Crystal record: VSb3N5 (Cm)

VSb3N5 was derived from Nb4N5 (I4/m) by replacing 25% of the Nb by V in an ordered pattern, then replacing Nb by Sb.

VASP relaxed the cell in r2SCAN, with PBE PAW potentials (N, V_sv, Sb), a 520 eV cutoff, Gaussian smearing of 0.1 eV. A copy was also relaxed with PBEsol (VASP) and the machine-learned potential MACE-MPA-0.

Computing times, on virtual CPUs of a shared Intel Xeon server
Method | k-points | One run
r2SCAN (VASP) | 8×8×8 | not given
PBEsol (VASP) | 8×8×8 | not given
MACE-MPA-0 | n/a | under 1 s on 1 CPU
PBEsol+DMFT (w2dynamics) | 10×10×10 | 20 min on 8 CPUs
One run is the wall time to compute the 9-atom cell from scratch, at fixed geometry with those k-points, plus any analysis of its bands, orbitals and charges, which differs between methods. DMFT's k-points and times are for primitive cells, which can have fewer atoms, and one run covers its bands and all the iterations of its loop.

An atom moved by 1.2 Å as the cell relaxed, so its bonds may not be those that it was built with. The cell's proportions changed by 72% as it relaxed. The density of states is a broadened average over interpolated bands, and can be 20% or more from the value at the Fermi level itself.

The crystal is monoclinic (Cm). Its primitive cell in POSCAR format:
VSb3N5
1.0
-4.4916 4.1308 1.7076
4.4916 -4.1308 1.7076
4.9577 4.6053 -1.7076
N V Sb
5 1 3
Direct
0.9659 0.1362 0.1021
0.1851 0.5906 0.7757
0.8893 0.4327 0.3219
0.2922 0.1458 0.438
0.6218 0.8368 0.4586
0.0731 0.273 0.3461
0.9355 0.6568 0.5923
0.7916 0.9964 0.788
0.2455 0.9318 0.1773

Method | Formation energy (eV/atom) | Volume per atom (Å³) | Bulk modulus (GPa) | Density of states at E_F (states/eV per atom)
r2SCAN | 0.216 | 15.62 | n/a | 0.23
PBEsol | 0.205 | 15.18 | n/a | 0.28
MACE-MPA-0 | 0.239 | 16.18 | 61 | n/a

It has no band gap in r2SCAN. Dynamical mean-field theory (PBEsol+DMFT in w2dynamics; U = 5.8 eV and J = 0.64 eV on V d; a static U of 6 eV on N p and 2 eV on Sb p) describes the paramagnet at 600 K. Such results depend on U and J, and some true Mott insulators stay metals. The paramagnet is a Fermi liquid. It has a mass enhancement of 1.0 and no large unscreened d moment.

At 0 K, MACE-MPA-0 finds no imaginary vibration in a supercell of 72 atoms. In r2SCAN it is unstable against its elements.